Relaxed structures: PdCu3

In PdCu3 at 3 GPa, every Pd atom was replaced by Al, As or Pt. Each began in the structure of PdCu3, and the atoms and the lattice relaxed at 3 GPa within its symmetry.

PdCu3 (Pm-3m), at 3 GPa, relaxed in PBEsol (VASP):
{"group": "Pm-3m", "cell": {"a": 3.636}, "sites": [["Cu", "3c", 0, 0.5, 0.5], ["Pd", "1a", 0, 0, 0]]}

PdCu3 (Pm-3m), at 3 GPa, relaxed in rMS-RPBEl (VASP):
{"group": "Pm-3m", "cell": {"a": 3.656}, "sites": [["Cu", "3c", 0, 0.5, 0.5], ["Pd", "1a", 0, 0, 0]]}

PdCu3 (Pm-3m), at 3 GPa, relaxed in SCAN (GPAW):
{"group": "Pm-3m", "cell": {"a": 3.648}, "sites": [["Cu", "3c", 0, 0.5, 0.5], ["Pd", "1a", 0, 0, 0]]}

AlCu3 (Pm-3m), at 3 GPa, relaxed in r2SCAN (our DFT code):
{"group": "Pm-3m", "cell": {"a": 3.62}, "sites": [["Al", "1a", 0, 0, 0], ["Cu", "3c", 0, 0.5, 0.5]]}

AlCu3 (Pm-3m), at 3 GPa, relaxed in PBEsol (VASP):
{"group": "Pm-3m", "cell": {"a": 3.613}, "sites": [["Al", "1a", 0, 0, 0], ["Cu", "3c", 0, 0.5, 0.5]]}

AlCu3 (Pm-3m), at 3 GPa, relaxed in LDA (GPAW):
{"group": "Pm-3m", "cell": {"a": 3.576}, "sites": [["Al", "1a", 0, 0, 0], ["Cu", "3c", 0, 0.5, 0.5]]}

AlCu3 (Pm-3m), at 3 GPa, relaxed in rMS-RPBEl (VASP):
{"group": "Pm-3m", "cell": {"a": 3.634}, "sites": [["Al", "1a", 0, 0, 0], ["Cu", "3c", 0, 0.5, 0.5]]}

AlCu3 (Pm-3m), at 3 GPa, relaxed in SCAN (GPAW):
{"group": "Pm-3m", "cell": {"a": 3.608}, "sites": [["Al", "1a", 0, 0, 0], ["Cu", "3c", 0, 0.5, 0.5]]}

AlCu3 (Pm-3m), at 3 GPa, relaxed in HSE06 (our DFT code):
{"group": "Pm-3m", "cell": {"a": 3.654}, "sites": [["Al", "1a", 0, 0, 0], ["Cu", "3c", 0, 0.5, 0.5]]}

AsCu3 (Pm-3m), at 3 GPa, relaxed in r2SCAN (our DFT code):
{"group": "Pm-3m", "cell": {"a": 3.681}, "sites": [["As", "1a", 0, 0, 0], ["Cu", "3c", 0, 0.5, 0.5]]}

AsCu3 (Pm-3m), at 3 GPa, relaxed in PBEsol (VASP):
{"group": "Pm-3m", "cell": {"a": 3.665}, "sites": [["As", "1a", 0, 0, 0], ["Cu", "3c", 0, 0.5, 0.5]]}

AsCu3 (Pm-3m), at 3 GPa, relaxed in LDA (GPAW):
{"group": "Pm-3m", "cell": {"a": 3.631}, "sites": [["As", "1a", 0, 0, 0], ["Cu", "3c", 0, 0.5, 0.5]]}

AsCu3 (Pm-3m), at 3 GPa, relaxed in rMS-RPBEl (VASP):
{"group": "Pm-3m", "cell": {"a": 3.68}, "sites": [["As", "1a", 0, 0, 0], ["Cu", "3c", 0, 0.5, 0.5]]}

AsCu3 (Pm-3m), at 3 GPa, relaxed in SCAN (GPAW):
{"group": "Pm-3m", "cell": {"a": 3.667}, "sites": [["As", "1a", 0, 0, 0], ["Cu", "3c", 0, 0.5, 0.5]]}

AsCu3 (Pm-3m), at 3 GPa, relaxed in HSE06 (our DFT code):
{"group": "Pm-3m", "cell": {"a": 3.71}, "sites": [["As", "1a", 0, 0, 0], ["Cu", "3c", 0, 0.5, 0.5]]}

PtCu3 (Pm-3m), at 3 GPa, relaxed in r2SCAN (our DFT code):
{"group": "Pm-3m", "cell": {"a": 3.665}, "sites": [["Cu", "3c", 0, 0.5, 0.5], ["Pt", "1a", 0, 0, 0]]}

PtCu3 (Pm-3m), at 3 GPa, relaxed in LDA (GPAW):
{"group": "Pm-3m", "cell": {"a": 3.617}, "sites": [["Cu", "3c", 0, 0.5, 0.5], ["Pt", "1a", 0, 0, 0]]}

PtCu3 (Pm-3m), at 3 GPa, relaxed in rMS-RPBEl (VASP):
{"group": "Pm-3m", "cell": {"a": 3.662}, "sites": [["Cu", "3c", 0, 0.5, 0.5], ["Pt", "1a", 0, 0, 0]]}

PtCu3 (Pm-3m), at 3 GPa, relaxed in SCAN (GPAW):
{"group": "Pm-3m", "cell": {"a": 3.647}, "sites": [["Cu", "3c", 0, 0.5, 0.5], ["Pt", "1a", 0, 0, 0]]}

PtCu3 (Pm-3m), at 3 GPa, relaxed in HSE06 (our DFT code):
{"group": "Pm-3m", "cell": {"a": 3.69}, "sites": [["Cu", "3c", 0, 0.5, 0.5], ["Pt", "1a", 0, 0, 0]]}
